Crystal record: PbGeSTe (Cm)

PbGeSTe was modelled from SnGeSTe (Cm; itself made from GeTe by substitution) by replacing Sn by Pb.

Method
The geometry is from PBEsol (our DFT code, 420 eV cutoff) under symmetry constraints. Single-point runs followed with TASK (GPAW). Values from the hybrid HSE06 (our DFT code) and the machine-learned potential SevenNet-0 follow a separate relaxation.

Computing times, on virtual CPUs of a shared Intel Xeon server
Method | k-points | One run
PBEsol (our DFT code) | 11×11×3 | 4.8 min on 1 CPU
TASK (GPAW) | 11×11×3 | not given
r2SCAN (our DFT code) | 11×11×3 | 3.7 min on 1 CPU
r2SCANh (VASP) | 6×6×2 | not given
HSE06 (our DFT code) | 10×10×3 | 3.8 min on 8 CPUs
SevenNet-0 | n/a | under 1 s on 1 CPU
One run is the wall time to compute the 8-atom cell from scratch, at fixed geometry with those k-points, plus any analysis of its bands, orbitals and charges, which differs between methods.

Spin-orbit coupling is left out of the properties listed below, though the crystal holds Pb and Te. The formation energy's elemental references include the S8 molecule. TASK is a meta-GGA for band gaps, whose exchange depends strongly on the kinetic energy density, with LDA correlation.

Structure
{"space_group": "Cm (No. 8)", "abc_angstrom": [7.296, 4.156, 13.892], "angles": [90, 100.37, 90], "sites": [["S", "2a", 0.5925, 0, 0.878], ["S", "2a", 0.8429, 0, 0.6287], ["Ge", "2a", 0.9936, 0, 0.9761], ["Ge", "2a", 0.5196, 0, 0.5287], ["Pb", "2a", 0.2406, 0, 0.7527], ["Pb", "2a", 0.7465, 0, 0.252], ["Te", "2a", 0.1134, 0, 0.4047], ["Te", "2a", 0.3459, 0, 0.1]]}

Ge has 3 S at 2.51 to 3.00 and 3 Te at 2.82 to 3.15 Å.

Stability
The polar vibrations of monochalcogenides of Ge, Sn or Pb are sensitive to the pseudopotential, the basis and, with a narrow gap or none, the k-mesh. Under one functional, two programs can differ on them by tens of cm⁻¹, and even on whether the cell is stable, so a difference between methods needn't come from the functional. At 0 K, PBEsol finds a vibration that is very soft or unstable.

Properties
Property | PBEsol | HSE06 | SevenNet-0 | TASK
Band gap (eV) | 0.38 | 0.99 | n/a | 1.04
Formation energy (eV/atom) | −0.287 | −0.268 | −0.287 | n/a
Volume per atom (Å³) | 25.89 | 27.82 | 29.88 | n/a
Bulk modulus (GPa) | n/a | n/a | 28 | n/a
Harmonic-mean electron mass (m_e) | n/a | 0.195 | n/a | 0.231
Harmonic-mean hole mass (m_e) | n/a | 0.29 | n/a | 0.15